Relaxed structures: KFe2Se3

Films of KFe2Se3 with (110) faces were cut to different thicknesses. Each has the bulk's composition, and bare surfaces. The in-plane lattice was held at the bulk's, and all atoms relaxed.

KFe2Se3 (Cmcm), spin-polarized, relaxed in PBEsol:
{"group": "Cmcm", "cell": {"a": 8.758, "b": 11.238, "c": 5.284}, "sites": [["Fe", "8e", 0.1465, 0.5, 0], ["K", "4c", 0, 0.176, 0.75], ["Se", "4c", 0, 0.3806, 0.25], ["Se", "8g", 0.2064, 0.1109, 0.25]]}

The (110) surface of KFe2Se3 (Cmcm), 6.9 Å film, spin-polarized, relaxed in PBEsol:
12
Lattice="5.2835 0 0 0 7.1238 0 0 0 18.5885" pbc="T T F"
Se 1.321 5.185 6.495
K 1.321 1.651 7.216
Se 3.963 7.053 8.053
Fe 0.003 5.269 8.288
Fe 2.639 5.269 8.288
Se 3.963 3.419 8.441
Se 1.321 5.444 10.147
Fe 2.645 3.594 10.3
Fe 5.281 3.594 10.3
Se 1.321 1.811 10.536
K 3.963 0.089 11.373
Se 3.963 3.679 12.093
